Relaxed structures: MoS2

The amount of Hf in MoS2 was varied, by putting it in place of one Mo atom in cells of 24 and 12 atoms. In each cell the atoms and the lattice relaxed.

MoS2 (P63/mmc), relaxed in HSE06+D3(BJ) (our DFT code):
{"group": "P6_3/mmc", "cell": {"a": 3.113, "c": 11.896}, "sites": [["Mo", "2c", "1/3", "2/3", 0.25], ["S", "4f", "1/3", "2/3", 0.6197]]}

MoS2 (P63/mmc), relaxed in rev-vdW-DF2 (CP2K):
{"group": "P6_3/mmc", "cell": {"a": 3.182, "c": 12.38}, "sites": [["Mo", "2c", "1/3", "2/3", 0.25], ["S", "4f", "1/3", "2/3", 0.6227]]}

Hf substituting for Mo in MoS2 (P63/mmc), 12.5% Hf, relaxed in r2SCAN+D3(BJ) (our DFT code):
{"group": "P-6m2", "cell": {"a": 6.441, "c": 12.19}, "sites": [["Hf", "1a", 0, 0, 0], ["Mo", "1f", "2/3", "1/3", 0.5], ["Mo", "3j", 0.0022, 0.5011, 0], ["Mo", "3k", 0.1667, 0.3334, 0.5], ["S", "2g", 0, 0, 0.3741], ["S", "2i", "2/3", "1/3", 0.1253], ["S", "6n", 0.0001, 0.5001, 0.374], ["S", "6n", 0.172, 0.344, 0.1283]]}

Hf substituting for Mo in MoS2 (P63/mmc), 12.5% Hf, relaxed in rVV10 (our DFT code):
{"group": "P-6m2", "cell": {"a": 6.532, "c": 12.278}, "sites": [["Hf", "1a", 0, 0, 0], ["Mo", "1f", "2/3", "1/3", 0.5], ["Mo", "3j", 0.0021, 0.501, 0], ["Mo", "3k", 0.1667, 0.3333, 0.5], ["S", "2g", 0, 0, 0.3731], ["S", "2i", "2/3", "1/3", 0.1263], ["S", "6n", 0.0001, 0.5001, 0.373], ["S", "6n", 0.1719, 0.3437, 0.1294]]}

Hf substituting for Mo in MoS2 (P63/mmc), 12.5% Hf, relaxed in HSE06+D3(BJ) (our DFT code):
{"group": "P-6m2", "cell": {"a": 6.331, "c": 11.748}, "sites": [["Hf", "1a", 0, 0, 0], ["Mo", "1f", "2/3", "1/3", 0.5], ["Mo", "3j", 0.0017, 0.5009, 0], ["Mo", "3k", 0.1668, 0.3335, 0.5], ["S", "2g", 0, 0, 0.3699], ["S", "2i", "2/3", "1/3", 0.1296], ["S", "6n", 0.0003, 0.5001, 0.3697], ["S", "6n", 0.1725, 0.345, 0.133]]}

Hf substituting for Mo in MoS2 (P63/mmc), 12.5% Hf, relaxed in rev-vdW-DF2 (CP2K):
{"group": "P-6m2", "cell": {"a": 6.459, "c": 12.219}, "sites": [["Hf", "1a", 0, 0, 0], ["Mo", "1f", "2/3", "1/3", 0.5], ["Mo", "3j", 0.0013, 0.5007, 0], ["Mo", "3k", 0.1667, 0.3334, 0.5], ["S", "2g", 0, 0, 0.3724], ["S", "2i", "2/3", "1/3", 0.1273], ["S", "6n", 0.0002, 0.5001, 0.3724], ["S", "6n", 0.1714, 0.3428, 0.1297]]}

Hf substituting for Mo in MoS2 (P63/mmc), 25% Hf, relaxed in r2SCAN+D3(BJ) (our DFT code):
12
Lattice="3.257 0 0 -1.6285 2.8207 0 0 0 24.6227" pbc="T T T"
S 1.629 0.94 1.454
Hf 0 1.88 3.078
S 1.629 0.94 4.702
S 0 1.88 7.768
Mo 1.629 0.94 9.294
S 0 1.88 10.82
S 1.629 0.94 13.863
Mo 0 1.88 15.389
S 1.629 0.94 16.915
S 0 1.88 19.959
Mo 1.629 0.94 21.484
S 0 1.88 23.011

Hf substituting for Mo in MoS2 (P63/mmc), 25% Hf, relaxed in rVV10 (our DFT code):
12
Lattice="3.3036 0 0 -1.6518 2.861 0 0 0 24.7051" pbc="T T T"
S 1.652 0.954 1.442
Hf 0 1.907 3.088
S 1.652 0.954 4.734
S 0 1.907 7.77
Mo 1.652 0.954 9.319
S 0 1.907 10.866
S 1.652 0.954 13.892
Mo 0 1.907 15.441
S 1.652 0.954 16.989
S 0 1.907 20.015
Mo 1.652 0.954 21.562
S 0 1.907 23.111

Hf substituting for Mo in MoS2 (P63/mmc), 25% Hf, relaxed in HSE06+D3(BJ) (our DFT code):
12
Lattice="3.2044 0 0 -1.6022 2.7751 0 0 0 23.7633" pbc="T T T"
S 1.602 0.925 1.339
Hf 0 1.85 2.97
S 1.602 0.925 4.602
S 0 1.85 7.446
Mo 1.602 0.925 8.965
S 0 1.85 10.485
S 1.602 0.925 13.332
Mo 0 1.85 14.852
S 1.602 0.925 16.372
S 0 1.85 19.219
Mo 1.602 0.925 20.739
S 0 1.85 22.258

Hf substituting for Mo in MoS2 (P63/mmc), 25% Hf, relaxed in rev-vdW-DF2 (CP2K):
12
Lattice="3.2661 0 0 -1.633 2.8285 0 0 0 24.6012" pbc="T T T"
S 1.633 0.943 1.44
Hf 0 1.886 3.075
S 1.633 0.943 4.711
S 0 1.886 7.721
Mo 1.633 0.943 9.271
S 0 1.886 10.819
S 1.633 0.943 13.827
Mo 0 1.886 15.376
S 1.633 0.943 16.925
S 0 1.886 19.932
Mo 1.633 0.943 21.48
S 0 1.886 23.031
